Tetragonal Ti5In from first principles

This crystal was modelled from Nb5In (P4/mmm) by replacing Nb by Ti.

Method
We optimised the atoms and lattice with plane-wave r2SCAN, keeping the symmetry. For comparison we relaxed it with PBEsol.

Computing times, on virtual CPUs of a shared AMD EPYC server
Method | k-points | One run
r2SCAN | 10×10×4 | 34 s on 1 CPU
PBEsol | 10×10×4 | 22 s on 1 CPU
r2SCAN+SOC | 10×10×4 | 69 s on 1 CPU
HSE06 | 8×8×3 | 54 s on 2 CPUs
One run is the wall time to compute the 6-atom cell from scratch, at fixed geometry with those k-points, plus any analysis of its bands, orbitals and charges, which differs between methods.

A machine-learned potential finds that this structure, once disturbed, distorts and gains at least 10 meV per atom. The plasma energy is the unscreened one, from the bands' slopes on the Fermi surface, which was sampled on a fine grid of its own, and not on the k-mesh. It is not the plasmon's energy, which is shifted by transitions between bands. Among metals that have been measured, Drude fits to optical data mostly come within 10% of such values for simple and noble metals. They are up to about 40% lower for transition metals and their compounds, and lower still for strongly correlated ones. The mean over directions is a root mean square, and can be far from the value in any one direction: here the values in the basal plane and along c differ by a factor of up to 3.1. The product ρλ of resistivity and mean free path follows from the Fermi surface alone, which was sampled on a fine grid of its own, and not on the k-mesh. It assumes one mean free path λ for all electrons, and gives neither ρ nor λ by itself. The smaller it is, the less resistivity a thin film's or wire's surfaces add. As a guide to real films it is rough: among metals that have been measured, fits to resistivity against thickness match it for some, and are larger for most, at times tenfold. The mean over directions is a harmonic one, and can be far from the value in any one direction: here the values in the basal plane and along c differ by a factor of up to 9.8.

Structure
The crystal is tetragonal (P4/mmm). Its primitive cell in POSCAR format:
Ti5In
1.0
3.3802 0 0
0 3.3802 0
0 0 9.3931
Ti In
5 1
Direct
0 0 0
0 0 0.3157
0 0 0.6843
0.5 0.5 0.1492
0.5 0.5 0.8508
0.5 0.5 0.5

Properties
Property | Method and value
Formation energy (eV/atom) | r2SCAN gives −0.063, PBEsol gives −0.058
Volume per atom (Å³) | r2SCAN gives 17.89, PBEsol gives 17.33
Drude plasma energy (mean over directions), in eV | r2SCAN gives 3.09, PBEsol gives 3.17
Resistivity times mean free path, ρλ (mean over directions), in 10⁻¹⁶ Ω m² | r2SCAN gives 14.5, PBEsol gives 12.7

It has no band gap in r2SCAN, and the states at the Fermi level are mainly Ti d. It has none in HSE06 either.

Stability
At 0 K, PBEsol finds no imaginary vibration at the zone centre, though the machine-learned potential PET-MAD-S 1.6 finds it unstable against strain.